Relaxed structures: Ti2Ru

Films of Ti2Ru were cut with (001), (010) or (110) faces. Each has the bulk's composition, and bare surfaces. Indices refer to the conventional cell of the ordered crystal (Cmcm). On the cubic axes of the simpler crystal in which Ti and Ru aren't told apart, (001) is of the type {110}, (010) is of the type {110} and (110) is of the type {611}. The in-plane lattice was held at the bulk's, and all atoms relaxed.

The (001) surface of Ti2Ru (Cmcm), 11.0 Å film, relaxed in r2SCAN:
15
Lattice="6.8279 -0.0017 0 -0.6995 3.0122 0 0 0 21.7953" pbc="T T F"
Ti 2.986 0.694 6.38
Ti 5.181 2.791 6.574
Ru 0.73 1.757 6.67
Ti 3.035 2.292 8.625
Ti 1.06 0.246 8.733
Ru 5.417 1.258 8.699
Ti 3.075 0.714 10.898
Ru 0.697 1.749 10.898
Ti 5.066 2.764 10.898
Ti 1.06 0.246 13.062
Ru 5.417 1.258 13.096
Ti 3.035 2.292 13.17
Ru 0.73 1.757 15.126
Ti 5.181 2.791 15.221
Ti 2.986 0.694 15.416

The (001) surface of Ti2Ru (Cmcm), 11.0 Å film, relaxed in PBEsol:
15
Lattice="6.7675 0 0 -0.6926 2.9823 0 0 0 21.7953" pbc="T T F"
Ti 2.981 0.692 6.43
Ti 5.127 2.762 6.6
Ru 0.727 1.74 6.693
Ti 2.987 2.265 8.647
Ti 1.046 0.243 8.75
Ru 5.366 1.246 8.71
Ti 3.071 0.713 10.898
Ru 0.694 1.733 10.898
Ti 5.025 2.739 10.898
Ti 1.046 0.243 13.045
Ru 5.366 1.246 13.085
Ti 2.987 2.265 13.149
Ru 0.727 1.74 15.102
Ti 5.127 2.762 15.195
Ti 2.981 0.692 15.365

The (010) surface of Ti2Ru (Cmcm), 13.2 Å film, relaxed in r2SCAN:
12
Lattice="4.4309 0 0 0 3.0924 0 0 0 24.08" pbc="T T F"
Ti 3.323 0 6.451
Ru 1.108 1.546 6.666
Ti 1.108 0 8.551
Ti 3.323 1.546 8.863
Ru 3.323 0 10.951
Ti 1.108 1.546 11.001
Ru 1.108 0 13.129
Ti 3.323 1.546 13.079
Ti 1.108 1.546 15.217
Ti 3.323 0 15.529
Ru 3.323 1.546 17.414
Ti 1.108 0 17.629

The (010) surface of Ti2Ru (Cmcm), 13.2 Å film, relaxed in PBEsol:
12
Lattice="4.3976 0 0 0 3.0617 0 0 0 24.08" pbc="T T F"
Ti 3.298 0 6.499
Ru 1.099 1.531 6.716
Ti 1.099 0 8.613
Ti 3.298 1.531 8.86
Ru 3.298 0 10.954
Ti 1.099 1.531 11.013
Ru 1.099 0 13.126
Ti 3.298 1.531 13.067
Ti 1.099 1.531 15.22
Ti 3.298 0 15.467
Ru 3.298 1.531 17.364
Ti 1.099 0 17.581

The (110) surface of Ti2Ru (Cmcm), 8.9 Å film, relaxed in r2SCAN:
18
Lattice="4.4309 0 0 0 6.8279 0 0 0 21.4622" pbc="T T F"
Ru 1.108 6.136 6.702
Ti 3.323 3.755 7.08
Ti 1.108 1.617 7.553
Ti 3.323 6.461 7.938
Ti 1.108 4.439 8.419
Ru 3.323 2.118 8.91
Ru 1.108 6.826 9.51
Ti 3.323 4.502 9.968
Ti 1.108 2.439 10.527
Ti 3.323 0.356 10.935
Ti 1.108 5.121 11.494
Ru 3.323 2.797 11.952
Ru 1.108 0.678 12.552
Ti 3.323 5.184 13.043
Ti 1.108 3.162 13.524
Ti 3.323 1.178 13.909
Ti 1.108 5.868 14.382
Ru 3.323 3.487 14.76

The (110) surface of Ti2Ru (Cmcm), 8.9 Å film, relaxed in PBEsol:
18
Lattice="4.3976 0 0 0 6.7675 0 0 0 21.4622" pbc="T T F"
Ru 1.099 6.06 6.748
Ti 3.298 3.73 7.107
Ti 1.099 1.603 7.567
Ti 3.298 6.403 7.955
Ti 1.099 4.368 8.449
Ru 3.298 2.1 8.925
Ru 1.099 6.758 9.52
Ti 3.298 4.478 9.97
Ti 1.099 2.408 10.532
Ti 3.298 0.362 10.931
Ti 1.099 5.06 11.492
Ru 3.298 2.78 11.943
Ru 1.099 0.671 12.537
Ti 3.298 5.17 13.013
Ti 1.099 3.135 13.507
Ti 3.298 1.168 13.895
Ti 1.099 5.808 14.355
Ru 3.298 3.478 14.715
